Relaxed structures: AgGaS2

Films of AgGaS2 were cut with (010) or (100) faces. Each has the bulk's composition, and bare surfaces. Indices refer to the conventional cell of the ordered crystal (Pmn21). On the cubic axes of the simpler crystal in which Ga and Ag aren't told apart, (010) is of the type {110} and (100) is of the type {110}. The in-plane lattice was held at the bulk's, and all atoms relaxed.

The (010) surface of AgGaS2 (Pmn21), 15.8 Å film, relaxed in HSE06 (VASP):
16
Lattice="5.6217 0 0 0 3.8775 0 0 0 26.7834" pbc="T T F"
S 1.69 1.939 6.286
Ag 0.22 0 6.812
Ga 2.563 1.939 8.258
S 3.975 0 8.517
S 1.182 1.939 10.174
Ga 5.405 0 10.382
S 4.352 0 12.267
Ag 2.742 1.939 12.297
Ag 5.553 0 14.486
S 1.541 1.939 14.516
Ga 2.594 1.939 16.401
S 3.992 0 16.61
S 1.164 1.939 18.266
Ga 5.374 0 18.525
Ag 3.031 1.939 19.971
S 4.501 0 20.498

The (010) surface of AgGaS2 (Pmn21), 15.8 Å film, relaxed in PBEsol (GPAW):
16
Lattice="5.5969 0 0 0 3.8778 0 0 0 26.7834" pbc="T T F"
S 1.606 1.939 6.359
Ag 0.268 0 7.023
Ga 2.546 1.939 8.34
S 3.972 0 8.572
S 1.209 1.939 10.306
Ga 5.392 0 10.466
Ag 2.755 1.939 12.289
S 4.282 0 12.369
S 1.484 1.939 14.414
Ag 5.554 0 14.495
Ga 2.594 1.939 16.318
S 4.008 0 16.477
S 1.174 1.939 18.212
Ga 5.344 0 18.443
Ag 3.066 1.939 19.76
S 4.404 0 20.425

The (010) surface of AgGaS2 (Pmn21), 15.8 Å film, relaxed in r2SCAN (VASP):
16
Lattice="5.6167 0 0 0 3.8531 0 0 0 26.7834" pbc="T T F"
S 1.686 1.927 6.294
Ag 0.226 0 6.896
Ga 2.564 1.927 8.267
S 3.978 0 8.544
S 1.191 1.927 10.196
Ga 5.407 0 10.418
S 4.342 0 12.3
Ag 2.714 1.927 12.27
Ag 5.523 0 14.513
S 1.533 1.927 14.484
Ga 2.599 1.927 16.366
S 4 0 16.587
S 1.169 1.927 18.239
Ga 5.373 0 18.517
Ag 3.035 1.927 19.887
S 4.495 0 20.489
